Relaxed structures: Ag2PbMnCl6

One point defect at a time was put into Ag2PbMnCl6: Cl vacancy; Ag vacancy; Cl interstitial. The perfect cell has 30 atoms. Its lattice was held, and the atoms relaxed.

Ag2PbMnCl6 (R-3), spin-polarized, relaxed in r2SCAN:
{"group": "R-3", "cell": {"a": 6.772, "c": 19.66}, "sites": [["Ag", "6c", 0, 0, 0.188], ["Cl", "18f", 0.0163, 0.3687, 0.2405], ["Mn", "3b", 0, 0, 0.5], ["Pb", "3a", 0, 0, 0]]}

A neutral Cl vacancy in Ag2PbMnCl6 (R-3), 30-atom cell, spin-polarized, relaxed in r2SCAN:
29
Lattice="-6.7722 0 0 3.3861 5.8649 0 0 0 -19.6603" pbc="T T T"
Cl 1.196 2.169 -18.846
Cl -2.065 3.755 -18.836
Cl 0.942 5.769 -18.84
Pb -3.383 1.943 -16.847
Cl -4.688 0.118 -15.047
Cl -1.158 1.753 -15.048
Cl -4.306 3.969 -15.026
Ag -0.005 3.898 -13.934
Mn -0.014 0.021 -13.563
Ag -3.437 1.967 -13.031
Cl 1.244 5.714 -12.157
Cl 0.868 1.854 -12.11
Cl -2.257 4.147 -12.096
Pb -0.14 4.025 -10.117
Cl -1.477 1.768 -8.89
Cl -4.32 3.635 -8.711
Ag -3.204 5.836 -7.955
Ag -0.654 4.911 -7.375
Mn -3.22 2.024 -7.126
Cl -5.437 1.557 -6.159
Cl -2.18 0.079 -5.887
Cl -2.212 3.655 -5.613
Pb -3.349 5.824 -3.915
Cl -0.891 2 -2.081
Cl 2.131 4.022 -2.124
Cl -1.127 5.64 -2.102
Ag -3.351 1.942 -0.998
Mn 0.022 3.896 -0.617
Ag -3.361 5.851 -0.124

A neutral Cl vacancy in Ag2PbMnCl6 (R-3), 30-atom cell, spin-polarized, relaxed in PBEsol:
29
Lattice="-6.6692 0 0 3.3346 5.7757 0 0 0 -19.4739" pbc="T T T"
Cl 1.171 2.083 -18.676
Cl -2.036 3.667 -18.691
Cl 0.937 5.649 -18.643
Pb -3.335 1.91 -16.694
Cl -4.631 0.14 -14.857
Cl -1.133 1.748 -14.883
Cl -4.249 3.916 -14.84
Ag -0.024 3.868 -13.813
Mn -0.032 0.052 -13.411
Ag -3.423 1.982 -12.895
Cl 1.188 5.675 -12.054
Cl 0.816 1.879 -11.977
Cl -2.246 4.12 -11.98
Pb -0.13 3.998 -10.013
Cl -1.462 1.74 -8.825
Cl -4.253 3.591 -8.638
Ag -6.539 0.001 -7.814
Ag -0.64 4.962 -7.314
Mn -3.223 1.909 -7.142
Cl -5.346 1.57 -6.051
Cl -2.096 0.087 -5.818
Cl -2.167 3.584 -5.71
Pb -3.255 5.668 -3.897
Cl -0.849 1.922 -2.067
Cl 2.137 3.913 -2.055
Cl -1.057 5.519 -2.062
Ag -3.263 1.86 -0.985
Mn 0.043 3.798 -0.61
Ag -3.317 5.729 -0.154

A neutral Ag vacancy in Ag2PbMnCl6 (R-3), 30-atom cell, spin-polarized, relaxed in r2SCAN:
29
Lattice="-6.7722 0 0 3.3861 5.8649 0 0 0 -19.6603" pbc="T T T"
Cl 1.153 2.235 -18.914
Cl -2.027 3.749 -18.914
Cl 0.874 5.746 -18.914
Pb -3.386 1.955 -17.186
Cl -4.698 0.153 -15.192
Cl -1.17 1.72 -15.192
Cl -4.29 3.992 -15.192
Ag 0 3.91 -14.277
Mn 0 0 -13.76
Ag -3.386 1.955 -13.329
Cl 0.917 1.871 -12.302
Cl -2.224 4.135 -12.302
Cl 1.307 5.724 -12.302
Pb 0 3.91 -10.42
Cl -4.301 0.081 -8.536
Cl -1.305 2.1 -8.536
Cl -4.552 3.685 -8.536
Ag 0 0 -7.521
Mn -3.386 1.955 -7.083
Ag 0 3.91 -6.544
Cl -2.212 0.237 -5.645
Cl -5.461 1.797 -5.645
Cl -2.485 3.83 -5.645
Pb 0 0 -3.657
Cl -0.954 2.174 -2.108
Cl 1.981 3.952 -2.108
Cl -1.027 5.604 -2.108
Ag -3.386 1.955 -1.088
Mn 0 3.91 -0.599

A neutral Ag vacancy in Ag2PbMnCl6 (R-3), 30-atom cell, spin-polarized, relaxed in PBEsol:
29
Lattice="-6.6692 0 0 3.3346 5.7757 0 0 0 -19.4739" pbc="T T T"
Cl 1.12 2.206 -18.745
Cl -1.984 3.702 -18.745
Cl 0.864 5.643 -18.745
Pb -3.335 1.925 -17.021
Cl -4.625 0.142 -15.029
Cl -1.145 1.699 -15.029
Cl -4.234 3.934 -15.029
Ag 0 3.85 -14.135
Mn 0 0 -13.627
Ag -3.335 1.925 -13.211
Cl 0.913 1.839 -12.201
Cl -2.198 4.066 -12.201
Cl 1.286 5.647 -12.201
Pb 0 3.85 -10.323
Cl -4.247 0.084 -8.447
Cl -1.284 2.056 -8.447
Cl -4.473 3.636 -8.447
Ag 0 0 -7.444
Mn -3.335 1.925 -7.023
Ag 0 3.85 -6.495
Cl -2.186 0.227 -5.619
Cl -5.38 1.779 -5.619
Cl -2.438 3.769 -5.619
Pb 0 0 -3.624
Cl -0.948 2.149 -2.069
Cl 1.947 3.88 -2.069
Cl -0.999 5.522 -2.069
Ag -3.335 1.925 -1.035
Mn 0 3.85 -0.597

A neutral Cl interstitial in Ag2PbMnCl6 (R-3), 30-atom cell, spin-polarized, relaxed in r2SCAN:
31
Lattice="-6.7722 0 0 3.3861 5.8649 0 0 0 -19.6603" pbc="T T T"
Cl -2.168 3.421 -18.977
Ag -3.403 5.751 -19.004
Cl 1.038 2.155 -18.698
Cl 0.868 5.459 -18.135
Pb -3.548 1.899 -16.87
Cl -4.964 0.076 -15.214
Cl -1.351 1.676 -15.015
Cl -4.5 3.909 -14.978
Ag -0.211 3.919 -14.22
Mn 3.214 5.808 -13.62
Ag -3.546 1.939 -13.042
Cl -2.273 4.11 -12.274
Cl 0.765 1.803 -12.179
Cl 1.085 5.641 -12.205
Pb -0.073 3.826 -10.35
Cl -4.244 3.792 -9.302
Cl -1.55 1.482 -9.065
Cl -4.545 0.341 -8.954
Mn -3.418 2.008 -7.828
Ag 3.288 5.738 -7.448
Cl -2.192 3.499 -6.64
Cl -5.21 1.947 -6.37
Cl -1.927 0.001 -5.56
Ag 0.935 3.693 -4.429
Pb -2.984 5.629 -3.71
Cl -3.306 2.965 -3.548
Cl -0.065 2.599 -2.428
Cl 2.02 5.384 -1.633
Cl -1.229 5.815 -1.501
Ag -2.809 1.891 -1.297
Mn 0.113 4.036 -0.417

A neutral Cl interstitial in Ag2PbMnCl6 (R-3), 30-atom cell, spin-polarized, relaxed in PBEsol:
31
Lattice="-6.6692 0 0 3.3346 5.7757 0 0 0 -19.4739" pbc="T T T"
Cl -2.157 3.389 -18.815
Ag -3.342 5.666 -18.848
Cl 0.922 2.137 -18.428
Cl 0.908 5.358 -17.938
Pb -3.52 1.869 -16.721
Cl -4.929 0.055 -15.056
Cl -1.364 1.645 -14.844
Cl 2.168 3.83 -14.842
Ag -0.269 3.844 -14.068
Mn 3.105 5.689 -13.494
Ag -3.577 1.853 -12.989
Cl -2.341 3.983 -12.179
Cl 0.706 1.71 -12.059
Cl 0.985 5.519 -12.121
Pb -0.187 3.715 -10.272
Cl -4.269 3.69 -9.225
Cl -1.597 1.368 -9.029
Cl -4.585 0.299 -8.868
Mn -3.42 1.942 -7.803
Ag 3.184 5.598 -7.408
Cl -2.197 3.394 -6.662
Cl -5.118 1.854 -6.274
Cl -1.802 0.028 -5.467
Ag 1.279 3.588 -4.379
Pb -2.85 5.748 -3.651
Cl -2.963 3.037 -3.512
Cl 0.143 2.673 -2.377
Cl 2.026 5.428 -1.633
Cl -4.496 0.032 -1.383
Ag -2.74 1.924 -1.303
Mn 0.145 4.019 -0.372
